Pb7SnS4Se4 (Cmmm)

The starting structure is that of Pb2SSe (P4/mmm), with 1/8 of the Pb replaced by Sn in one ordered arrangement.

We optimised the atoms and lattice with plane-wave PBEsol in VASP, keeping the symmetry. For comparison we relaxed it with the machine-learned potential PET-MAD-S 1.6 and r2SCAN (VASP).

Computing times, on virtual CPUs of a shared server
Method | k-points | Work | Runs | Total CPU time
PBEsol (VASP) | 3×3×4 | 5 cells of 16 atoms, relaxed, some with phonons | 52 | 7.6 h
r2SCAN (VASP) | 3×3×4 | 2 cells of 16 atoms, relaxed | 18 | 1.7 h
PET-MAD-S 1.6 | n/a | 5 cells of 16 atoms, relaxed, some with phonons | 54 | 2.2 min
This crystal was computed as one of a series. A total includes any relaxation, mostly from another method's geometry, and further runs for band edges, spin states, other properties or references, whose cells and meshes can differ.

Spin-orbit coupling is left out of the properties listed below, though the crystal holds Pb. The formation energy's elemental references include the S8 molecule.

Method | Band gap (eV) | Formation energy (eV/atom) | Volume per atom (Å³) | Highest TO phonon at Γ (cm⁻¹)
PBEsol | 0.00 | −0.519 | 26.83 | 214
PET-MAD-S 1.6 | n/a | −0.650 | 27.94 | 212
r2SCAN | 0.19 | −0.649 | 27.63 | n/a

It has no band gap in PBEsol.

The polar vibrations of monochalcogenides of Ge, Sn or Pb are sensitive to the pseudopotential, the basis and, with a narrow gap or none, the k-mesh. Under one functional, two programs can differ on them by tens of cm⁻¹, and even on whether the cell is stable, so a difference between methods needn't come from the functional. At 0 K, PBEsol finds it unstable, with imaginary vibration at the zone centre (down to 89i cm⁻¹).

The crystal is orthorhombic (Cmmm). Its primitive cell in POSCAR format:
Pb7SnS4Se4
1.0
-8.4454 0 4.2282
8.4454 0 4.2282
0 6.0103 0
S Se Sn Pb
4 4 1 7
Direct
0 0 0.5
0.5 0.5 0.5
0.2498 0.7502 0.5
0.7502 0.2498 0.5
0.1323 0.379 0
0.621 0.8677 0
0.379 0.1323 0
0.8677 0.621 0
0.5 0.5 0
0 0 0
0.1263 0.3758 0.5
0.6242 0.8737 0.5
0.248 0.752 0
0.3758 0.1263 0.5
0.752 0.248 0
0.8737 0.6242 0.5

Sn has 2 S at 3.01 and 4 Se at 2.93 Å.